Relaxed structures: Co

The outermost plane of Co on both faces of a (001) film of Co was replaced by Cu, Ir or Pt. The film has 6 atoms in its cell. They relaxed, at the in-plane lattice that an earlier step gave it.

A (001) film of Co, about 10 Å thick, spin-polarized, relaxed in PBEsol (Quantum ESPRESSO):
6
Lattice="2.451 0 0 0 2.451 0 0 0 21.6553" pbc="T T F"
Co 1.225 1.225 6.54
Co 0 0 8.208
Co 1.225 1.225 9.966
Co 0 0 11.69
Co 1.225 1.225 13.448
Co 0 0 15.116

A (001) film of Co, about 10 Å thick, with Cu for the outermost Co, spin-polarized, relaxed in PBEsol (Quantum ESPRESSO):
6
Lattice="2.451 0 0 0 2.451 0 0 0 21.5716" pbc="T T F"
Cu 1.225 1.225 6.43
Co 0 0 8.211
Co 1.225 1.225 9.912
Co 0 0 11.66
Co 1.225 1.225 13.36
Cu 0 0 15.142

A (001) film of Co, about 10 Å thick, with Ir for the outermost Co, spin-polarized, relaxed in PBEsol (Quantum ESPRESSO):
6
Lattice="2.451 0 0 0 2.451 0 0 0 21.5716" pbc="T T F"
Ir 1.225 1.225 6.289
Co 0 0 8.183
Co 1.225 1.225 9.929
Co 0 0 11.643
Co 1.225 1.225 13.389
Ir 0 0 15.282

A (001) film of Co, about 10 Å thick, with Pt for the outermost Co, spin-polarized, relaxed in PBEsol (Quantum ESPRESSO):
6
Lattice="2.451 0 0 0 2.451 0 0 0 21.5716" pbc="T T F"
Pt 1.225 1.225 6.234
Co 0 0 8.198
Co 1.225 1.225 9.917
Co 0 0 11.654
Co 1.225 1.225 13.374
Pt 0 0 15.337
